Relaxed structures: Sr2SeBr2

In a sheet of Sr2SeBr2, one Br atom in 14 was replaced by S, Cl or Te. All runs used one cell of 35 atoms, in which the atoms and the in-plane lattice relaxed.

A sheet of Sr2SeBr2, relaxed in HSE06:
35
Lattice="9.0177 7.8096 0 -11.2721 3.9048 0 0 0 19.8403" pbc="T T F"
Br -2.254 1.302 6.544
Br -9.018 5.206 6.544
Br -4.509 5.206 6.544
Br 0 5.206 6.544
Br 4.509 5.206 6.544
Br -2.254 9.111 6.544
Br 2.254 9.111 6.544
Sr -4.509 2.603 8.126
Sr 0 2.603 8.126
Sr -6.763 6.508 8.126
Sr -2.254 6.508 8.126
Sr 2.254 6.508 8.126
Sr 6.763 6.508 8.126
Sr 0 10.413 8.126
Se 0 0 9.92
Se -6.763 3.905 9.92
Se -2.254 3.905 9.92
Se 2.254 3.905 9.92
Se -4.509 7.81 9.92
Se 0 7.81 9.92
Se 4.509 7.81 9.92
Sr -2.254 1.302 11.714
Sr -9.018 5.206 11.714
Sr -4.509 5.206 11.714
Sr 0 5.206 11.714
Sr 4.509 5.206 11.714
Sr -2.254 9.111 11.714
Sr 2.254 9.111 11.714
Br -4.509 2.603 13.297
Br 0 2.603 13.297
Br -6.763 6.508 13.297
Br -2.254 6.508 13.297
Br 2.254 6.508 13.297
Br 6.763 6.508 13.297
Br 0 10.413 13.297

A sheet of Sr2SeBr2, relaxed in PBEsol:
35
Lattice="8.8862 7.6956 0 -11.1077 3.8478 0 0 0 19.8403" pbc="T T F"
Br -2.222 1.283 6.563
Br -8.886 5.13 6.563
Br -4.443 5.13 6.563
Br 0 5.13 6.563
Br 4.443 5.13 6.563
Br -2.222 8.978 6.563
Br 2.222 8.978 6.563
Sr -4.443 2.565 8.145
Sr 0 2.565 8.145
Sr -6.665 6.413 8.145
Sr -2.222 6.413 8.145
Sr 2.222 6.413 8.145
Sr 6.665 6.413 8.145
Sr 0 10.261 8.145
Se 0 0 9.92
Se -6.665 3.848 9.92
Se -2.222 3.848 9.92
Se 2.222 3.848 9.92
Se -4.443 7.696 9.92
Se 0 7.696 9.92
Se 4.443 7.696 9.92
Sr -2.222 1.283 11.696
Sr -8.886 5.13 11.696
Sr -4.443 5.13 11.696
Sr 0 5.13 11.696
Sr 4.443 5.13 11.696
Sr -2.222 8.978 11.696
Sr 2.222 8.978 11.696
Br -4.443 2.565 13.277
Br 0 2.565 13.277
Br -6.665 6.413 13.277
Br -2.222 6.413 13.277
Br 2.222 6.413 13.277
Br 6.665 6.413 13.277
Br 0 10.261 13.277

A sheet of Sr2SeBr2, relaxed in r2SCAN:
35
Lattice="8.9974 7.792 0 -11.2468 3.896 0 0 0 19.8403" pbc="T T F"
Br -2.249 1.299 6.528
Br -8.997 5.195 6.528
Br -4.499 5.195 6.528
Br 0 5.195 6.528
Br 4.499 5.195 6.528
Br -2.249 9.091 6.528
Br 2.249 9.091 6.528
Sr -4.499 2.597 8.122
Sr 0 2.597 8.122
Sr -6.748 6.493 8.122
Sr -2.249 6.493 8.122
Sr 2.249 6.493 8.122
Sr 6.748 6.493 8.122
Sr 0 10.389 8.122
Se 0 0 9.92
Se -6.748 3.896 9.92
Se -2.249 3.896 9.92
Se 2.249 3.896 9.92
Se -4.499 7.792 9.92
Se 0 7.792 9.92
Se 4.499 7.792 9.92
Sr -2.249 1.299 11.718
Sr -8.997 5.195 11.718
Sr -4.499 5.195 11.718
Sr 0 5.195 11.718
Sr 4.499 5.195 11.718
Sr -2.249 9.091 11.718
Sr 2.249 9.091 11.718
Br -4.499 2.597 13.312
Br 0 2.597 13.312
Br -6.748 6.493 13.312
Br -2.249 6.493 13.312
Br 2.249 6.493 13.312
Br 6.748 6.493 13.312
Br 0 10.389 13.312

A sheet of Sr2SeBr2, relaxed in r2SCAN+D3(BJ):
35
Lattice="8.9395 7.7418 0 -11.1743 3.8709 0 0 0 19.8403" pbc="T T F"
Br -2.235 1.29 6.52
Br -8.939 5.161 6.52
Br -4.47 5.161 6.52
Br 0 5.161 6.52
Br 4.47 5.161 6.52
Br -2.235 9.032 6.52
Br 2.235 9.032 6.52
Sr -4.47 2.581 8.123
Sr 0 2.581 8.123
Sr -6.705 6.451 8.123
Sr -2.235 6.451 8.123
Sr 2.235 6.451 8.123
Sr 6.705 6.451 8.123
Sr 0 10.322 8.123
Se 0 0 9.92
Se -6.705 3.871 9.92
Se -2.235 3.871 9.92
Se 2.235 3.871 9.92
Se -4.47 7.742 9.92
Se 0 7.742 9.92
Se 4.47 7.742 9.92
Sr -2.235 1.29 11.717
Sr -8.939 5.161 11.717
Sr -4.47 5.161 11.717
Sr 0 5.161 11.717
Sr 4.47 5.161 11.717
Sr -2.235 9.032 11.717
Sr 2.235 9.032 11.717
Br -4.47 2.581 13.32
Br 0 2.581 13.32
Br -6.705 6.451 13.32
Br -2.235 6.451 13.32
Br 2.235 6.451 13.32
Br 6.705 6.451 13.32
Br 0 10.322 13.32

S substituting for Br in a sheet of Sr2SeBr2, 1 in 14, spin-polarized, relaxed in HSE06:
35
Lattice="9.0364 7.8258 0 -11.2955 3.9129 0 0 0 19.8403" pbc="T T F"
Br -2.284 1.308 6.526
Br -4.493 5.212 6.529
Br -0.008 5.242 6.529
Br 4.534 5.237 6.526
Br -2.276 9.111 6.529
Br 2.269 9.106 6.526
S -9.036 5.217 6.923
Sr -4.533 2.61 8.12
Sr -0.051 2.639 8.109
Sr -2.259 6.521 8.133
Sr 2.266 6.508 8.12
Sr 6.786 6.534 8.12
Sr -6.726 6.55 8.109
Sr -0.001 10.375 8.109
Se 0 0.001 9.905
Se -6.778 3.912 9.905
Se -2.278 3.919 9.923
Se 2.26 3.913 9.905
Se -4.503 7.839 9.923
Se 0.004 7.806 9.923
Se 4.518 7.826 9.911
Sr -2.261 1.303 11.705
Sr -9.036 5.217 11.675
Sr -4.525 5.221 11.713
Sr 0 5.209 11.713
Sr 4.518 5.219 11.705
Sr -2.252 9.134 11.713
Sr 2.261 9.129 11.705
Br -4.519 2.608 13.284
Br 0.005 2.597 13.278
Br -6.789 6.523 13.278
Br -2.259 6.521 13.287
Br 2.26 6.521 13.284
Br 6.777 6.523 13.284
Br 0.007 10.444 13.278

S substituting for Br in a sheet of Sr2SeBr2, 1 in 14, spin-polarized, relaxed in PBEsol:
35
Lattice="8.916 7.7214 0 -11.1449 3.8607 0 0 0 19.8403" pbc="T T F"
Br -2.258 1.284 6.545
Br 4.47 5.174 6.545
Br 2.246 8.985 6.545
Br -4.422 5.139 6.551
Br -0.01 5.183 6.551
Br -2.255 8.982 6.551
S -8.916 5.148 7.048
Sr -4.469 2.573 8.132
Sr -0.054 2.607 8.119
Sr 2.235 6.426 8.132
Sr 6.691 6.444 8.132
Sr -6.631 6.464 8.119
Sr -0.002 10.232 8.119
Sr -2.229 6.435 8.156
Se -6.68 3.855 9.904
Se -2.252 3.867 9.928
Se 2.23 3.869 9.904
Se -4.441 7.738 9.928
Se 0.006 7.698 9.928
Se 4.458 7.721 9.911
Se 8.908 7.718 9.904
Sr -8.916 5.148 11.634
Sr -2.235 1.29 11.684
Sr -0.004 5.137 11.694
Sr -4.465 5.157 11.694
Sr 4.464 5.152 11.684
Sr -2.217 9.01 11.694
Sr 2.23 9.002 11.684
Br 0.01 2.555 13.247
Br -6.708 6.435 13.247
Br 0.011 10.313 13.247
Br -4.464 2.576 13.259
Br -2.229 6.435 13.267
Br 2.23 6.428 13.259
Br 6.692 6.438 13.259

S substituting for Br in a sheet of Sr2SeBr2, 1 in 14, spin-polarized, relaxed in r2SCAN:
35
Lattice="9.0182 7.81 0 -11.2728 3.905 0 0 0 19.8403" pbc="T T F"
Br -2.281 1.303 6.514
Br -4.482 5.201 6.517
Br -0.009 5.234 6.517
Br 4.524 5.229 6.514
Br -2.274 9.091 6.517
Br 2.266 9.088 6.514
S -9.018 5.207 6.92
Sr -4.523 2.604 8.115
Sr -0.049 2.633 8.102
Sr -6.714 6.536 8.102
Sr -2.255 6.508 8.13
Sr 2.261 6.496 8.115
Sr 6.771 6.52 8.115
Sr -0.001 10.357 8.102
Se -0.001 0.001 9.906
Se -6.764 3.904 9.906
Se -2.274 3.911 9.925
Se 2.256 3.905 9.906
Se -4.494 7.824 9.925
Se 0.005 7.79 9.925
Se 4.509 7.81 9.912
Sr -2.258 1.303 11.708
Sr -9.018 5.207 11.678
Sr -4.515 5.213 11.716
Sr -0.002 5.198 11.716
Sr 4.512 5.209 11.708
Sr -2.246 9.114 11.716
Sr 2.255 9.108 11.708
Br -4.513 2.604 13.296
Br 0.005 2.591 13.291
Br -6.776 6.51 13.291
Br -2.255 6.508 13.302
Br 2.256 6.505 13.296
Br 6.766 6.511 13.296
Br 0.008 10.423 13.291

S substituting for Br in a sheet of Sr2SeBr2, 1 in 14, spin-polarized, relaxed in r2SCAN+D3(BJ):
35
Lattice="8.9613 7.7608 0 -11.2017 3.8804 0 0 0 19.8403" pbc="T T F"
Br -2.267 1.295 6.506
Br -4.453 5.168 6.509
Br -0.009 5.201 6.509
Br 4.496 5.196 6.506
Br -2.259 9.033 6.509
Br 2.252 9.031 6.506
S -8.961 5.174 6.902
Sr -4.494 2.588 8.115
Sr -0.049 2.616 8.104
Sr -6.671 6.495 8.104
Sr -2.24 6.467 8.132
Sr 2.246 6.455 8.115
Sr 6.729 6.479 8.115
Sr -0.001 10.29 8.104
Se 0 0.001 9.905
Se -6.722 3.88 9.905
Se -2.26 3.886 9.925
Se 2.241 3.88 9.905
Se 0.005 7.741 9.925
Se -4.466 7.775 9.925
Se 4.481 7.761 9.912
Sr -2.243 1.294 11.707
Sr -8.961 5.174 11.678
Sr -4.488 5.18 11.716
Sr -0.002 5.165 11.716
Sr 4.482 5.176 11.707
Sr -2.232 9.057 11.716
Sr 2.242 9.052 11.707
Br -4.483 2.588 13.304
Br 0.005 2.574 13.3
Br -6.734 6.469 13.3
Br -2.24 6.467 13.309
Br 2.241 6.465 13.304
Br 6.723 6.469 13.304
Br 0.008 10.358 13.3

Cl substituting for Br in a sheet of Sr2SeBr2, 1 in 14, relaxed in HSE06:
35
Lattice="9.0066 7.8 0 -11.2583 3.9 0 0 0 19.8403" pbc="T T F"
Br -2.239 1.296 6.531
Br -4.514 5.2 6.53
Br 0.005 5.19 6.53
Br 4.493 5.192 6.531
Br -2.246 9.109 6.53
Br 2.249 9.113 6.531
Cl -9.007 5.2 6.789
Sr -4.495 2.6 8.119
Sr 0.023 2.587 8.115
Sr -6.778 6.487 8.115
Sr -2.252 6.5 8.112
Sr 2.248 6.507 8.119
Sr 6.751 6.493 8.119
Sr 0 10.426 8.115
Se -6.749 3.897 9.92
Se -2.245 3.899 9.907
Se 2.252 3.907 9.92
Se -4.507 7.795 9.907
Se -0.002 7.806 9.907
Se 4.503 7.8 9.911
Se 9.001 7.796 9.92
Sr -2.251 1.301 11.709
Sr -9.007 5.2 11.714
Sr -4.5 5.199 11.706
Sr 0 5.203 11.706
Sr 4.504 5.199 11.709
Sr -2.254 9.098 11.706
Sr 2.25 9.1 11.709
Br -4.503 2.599 13.295
Br -0.001 2.603 13.295
Br -6.752 6.499 13.295
Br -2.252 6.5 13.295
Br 2.252 6.501 13.295
Br 6.754 6.5 13.295
Br -0.003 10.398 13.295

Cl substituting for Br in a sheet of Sr2SeBr2, 1 in 14, relaxed in PBEsol:
35
Lattice="8.8777 7.6883 0 -11.0971 3.8441 0 0 0 19.8403" pbc="T T F"
Br -2.209 1.277 6.553
Br -4.448 5.125 6.551
Br 0.005 5.118 6.551
Br 4.43 5.119 6.553
Br -2.215 8.977 6.551
Br 2.218 8.98 6.553
Cl -8.878 5.126 6.807
Sr -4.432 2.562 8.139
Sr 0.021 2.551 8.133
Sr -6.679 6.395 8.133
Sr -2.219 6.407 8.132
Sr 2.216 6.414 8.139
Sr 6.654 6.401 8.139
Sr 0 10.275 8.133
Se -6.652 3.841 9.919
Se -2.212 3.843 9.908
Se 2.219 3.851 9.919
Se -4.443 7.683 9.908
Se -0.002 7.695 9.908
Se 4.439 7.688 9.912
Se 8.872 7.685 9.919
Sr -2.219 1.283 11.691
Sr -8.878 5.126 11.694
Sr -4.436 5.124 11.688
Sr 0 5.129 11.688
Sr 4.44 5.124 11.691
Sr -2.222 8.968 11.688
Sr 2.218 8.97 11.691
Br -4.439 2.562 13.274
Br 0 2.566 13.274
Br -6.655 6.405 13.274
Br -2.219 6.407 13.274
Br 2.22 6.407 13.274
Br 6.658 6.407 13.274
Br -0.003 10.249 13.274

Cl substituting for Br in a sheet of Sr2SeBr2, 1 in 14, relaxed in r2SCAN:
35
Lattice="8.988 7.7838 0 -11.235 3.8919 0 0 0 19.8403" pbc="T T F"
Br -2.236 1.293 6.518
Br -4.504 5.189 6.516
Br 0.005 5.181 6.516
Br 4.485 5.182 6.518
Br -2.242 9.09 6.516
Br 2.245 9.093 6.518
Cl -8.988 5.189 6.773
Sr -4.486 2.594 8.116
Sr 0.022 2.582 8.112
Sr -6.763 6.474 8.112
Sr -2.247 6.487 8.109
Sr 2.244 6.493 8.116
Sr 6.737 6.48 8.116
Sr 0 10.404 8.112
Se -6.735 3.889 9.919
Se -2.241 3.891 9.908
Se 2.247 3.899 9.919
Se -4.498 7.779 9.908
Se -0.002 7.79 9.908
Se 4.494 7.784 9.911
Se 8.982 7.78 9.919
Sr -2.246 1.298 11.713
Sr -8.988 5.189 11.717
Sr -4.491 5.188 11.71
Sr 0 5.193 11.71
Sr 4.495 5.188 11.713
Sr -2.25 9.079 11.71
Sr 2.246 9.081 11.713
Br -4.494 2.594 13.309
Br 0 2.598 13.309
Br -6.738 6.485 13.309
Br -2.247 6.487 13.309
Br 2.247 6.487 13.309
Br 6.74 6.486 13.309
Br -0.003 10.377 13.309

Cl substituting for Br in a sheet of Sr2SeBr2, 1 in 14, relaxed in r2SCAN+D3(BJ):
35
Lattice="8.9305 7.734 0 -11.1631 3.867 0 0 0 19.8403" pbc="T T F"
Br -2.222 1.285 6.51
Br 0.005 5.148 6.508
Br 4.456 5.149 6.51
Br -4.475 5.156 6.508
Br -2.228 9.032 6.508
Br 2.231 9.035 6.51
Cl -8.93 5.156 6.762
Sr -4.458 2.577 8.117
Sr 0.021 2.566 8.112
Sr -6.719 6.433 8.112
Sr -2.233 6.445 8.11
Sr 6.694 6.439 8.117
Sr 2.229 6.452 8.117
Sr 0 10.336 8.112
Se -6.692 3.864 9.919
Se -2.226 3.866 9.908
Se 2.233 3.874 9.919
Se -4.469 7.729 9.908
Se -0.002 7.74 9.908
Se 4.465 7.734 9.912
Se 8.925 7.731 9.919
Sr -2.232 1.29 11.712
Sr -8.93 5.156 11.715
Sr -4.462 5.155 11.709
Sr 0 5.159 11.709
Sr 4.466 5.155 11.712
Sr -2.235 9.021 11.709
Sr 2.231 9.023 11.712
Br -4.465 2.578 13.317
Br 0 2.581 13.317
Br -6.695 6.443 13.317
Br -2.233 6.445 13.317
Br 2.233 6.445 13.317
Br 6.697 6.445 13.317
Br -0.003 10.31 13.317

Te substituting for Br in a sheet of Sr2SeBr2, 1 in 14, spin-polarized, relaxed in HSE06:
35
Lattice="9.0664 7.8517 0 -11.333 3.9259 0 0 0 19.8403" pbc="T T F"
Te -9.066 5.234 6.38
Br -2.323 1.326 6.557
Br -4.48 5.232 6.565
Br -0.024 5.282 6.565
Br 4.576 5.274 6.557
Br -2.296 9.115 6.565
Br 2.28 9.103 6.557
Sr -4.569 2.62 8.134
Sr -0.101 2.677 8.135
Sr 2.282 6.511 8.134
Sr -6.698 6.601 8.135
Sr 6.82 6.573 8.134
Sr -0.001 10.352 8.135
Sr -2.267 6.543 8.17
Se -11.32 3.935 9.902
Se -6.814 3.933 9.902
Se 2.268 3.91 9.902
Se 4.533 7.852 9.932
Se -2.299 3.932 9.953
Se 0.011 7.82 9.953
Se -4.511 7.877 9.953
Sr -2.27 1.304 11.714
Sr -9.066 5.234 11.674
Sr -4.548 5.24 11.73
Sr 0.002 5.219 11.73
Sr 4.531 5.239 11.714
Sr -2.254 9.17 11.73
Sr 2.272 9.16 11.714
Br -4.535 2.618 13.287
Br 0.006 2.598 13.278
Br -6.82 6.547 13.278
Br -2.267 6.543 13.288
Br 2.267 6.541 13.287
Br 6.801 6.545 13.287
Br 0.014 10.484 13.278

Te substituting for Br in a sheet of Sr2SeBr2, 1 in 14, spin-polarized, relaxed in PBEsol:
35
Lattice="8.9358 7.7386 0 -11.1697 3.8693 0 0 0 19.8403" pbc="T T F"
Te -8.936 5.159 6.45
Br -2.289 1.306 6.574
Br -4.413 5.157 6.584
Br -0.026 5.208 6.584
Br 4.51 5.199 6.574
Br -2.263 8.982 6.584
Br 2.247 8.972 6.574
Sr -4.503 2.583 8.147
Sr 2.249 6.417 8.147
Sr 6.722 6.478 8.147
Sr -0.102 2.64 8.154
Sr -2.234 6.449 8.189
Sr -6.598 6.507 8.154
Sr -0.001 10.199 8.154
Se -11.156 3.878 9.902
Se -6.716 3.876 9.902
Se 2.235 3.853 9.902
Se 4.468 7.739 9.928
Se -2.272 3.877 9.955
Se 0.012 7.702 9.955
Se -4.442 7.768 9.955
Sr -2.24 1.285 11.692
Sr 0 5.14 11.711
Sr -8.936 5.159 11.653
Sr -4.484 5.169 11.711
Sr 4.467 5.167 11.692
Sr -2.218 9.038 11.711
Sr 2.241 9.025 11.692
Br -4.471 2.581 13.264
Br 0.005 2.555 13.257
Br -2.234 6.449 13.267
Br 2.234 6.445 13.264
Br -6.725 6.456 13.257
Br 6.705 6.45 13.264
Br 0.018 10.335 13.257

Te substituting for Br in a sheet of Sr2SeBr2, 1 in 14, spin-polarized, relaxed in r2SCAN:
35
Lattice="9.0436 7.832 0 -11.3045 3.916 0 0 0 19.8403" pbc="T T F"
Te -9.044 5.221 6.363
Br -2.318 1.322 6.541
Br 4.565 5.263 6.541
Br 2.275 9.079 6.541
Br -4.466 5.219 6.551
Br -0.026 5.271 6.551
Br -2.291 9.09 6.551
Sr -4.557 2.613 8.129
Sr -0.098 2.669 8.128
Sr 2.276 6.495 8.129
Sr -6.684 6.582 8.128
Sr 6.802 6.556 8.129
Sr -0.001 10.329 8.128
Sr -2.261 6.527 8.167
Se -11.291 3.925 9.903
Se -6.798 3.923 9.903
Se 2.262 3.899 9.903
Se 4.522 7.832 9.932
Se -2.293 3.922 9.953
Se 0.011 7.801 9.953
Se -4.501 7.857 9.953
Sr -2.265 1.301 11.718
Sr -9.044 5.221 11.68
Sr -4.536 5.228 11.733
Sr 0.001 5.205 11.733
Sr 4.52 5.227 11.718
Sr -2.248 9.146 11.733
Sr 2.266 9.136 11.718
Br -4.524 2.612 13.302
Br 0.006 2.591 13.295
Br -6.803 6.531 13.295
Br -2.261 6.527 13.303
Br 2.261 6.524 13.302
Br 6.785 6.528 13.302
Br 0.014 10.458 13.295

Te substituting for Br in a sheet of Sr2SeBr2, 1 in 14, spin-polarized, relaxed in r2SCAN+D3(BJ):
35
Lattice="8.9863 7.7824 0 -11.2329 3.8912 0 0 0 19.8403" pbc="T T F"
Te -8.986 5.188 6.355
Br -2.303 1.314 6.534
Br -4.438 5.186 6.543
Br -0.026 5.237 6.543
Br 4.536 5.229 6.534
Br -2.276 9.032 6.543
Br 2.26 9.022 6.534
Sr -4.528 2.597 8.129
Sr -0.096 2.651 8.131
Sr -6.642 6.54 8.131
Sr 2.261 6.454 8.129
Sr 6.76 6.514 8.129
Sr -0.001 10.265 8.131
Sr -2.247 6.485 8.169
Se -11.218 3.9 9.903
Se -6.755 3.899 9.903
Se 2.247 3.874 9.903
Se 4.493 7.782 9.93
Se -2.279 3.897 9.953
Se -4.472 7.808 9.953
Se 0.011 7.751 9.953
Sr -2.25 1.292 11.715
Sr -8.986 5.188 11.682
Sr -4.508 5.195 11.732
Sr 0.001 5.171 11.732
Sr 4.491 5.193 11.715
Sr -2.233 9.089 11.732
Sr 2.252 9.079 11.715
Br -4.495 2.595 13.309
Br 0.005 2.574 13.303
Br -6.76 6.491 13.303
Br -2.247 6.485 13.311
Br 2.246 6.483 13.309
Br 6.742 6.486 13.309
Br 0.015 10.391 13.303
